Relaxed structures: VO2

Superlattices of VO2 and GeO2 were built with (001) interfaces. Each has n planes of V and then n of Ge, and n was varied. Each stands free: its atoms and lattice relaxed, so the two kinds of layer share one in-plane lattice. The two pure crystals are given unstrained, in the same structure.

VGeO4 (Cmmm), 1 + 1 superlattice, spin-polarized, relaxed in PBEsol (VASP):
{"group": "Cmmm", "cell": {"a": 6.334, "b": 6.374, "c": 2.855}, "sites": [["Ge", "2a", 0, 0, 0], ["O", "4h", 0.1947, 0, 0.5], ["O", "4i", 0, 0.301, 0], ["V", "2c", 0, 0.5, 0.5]]}
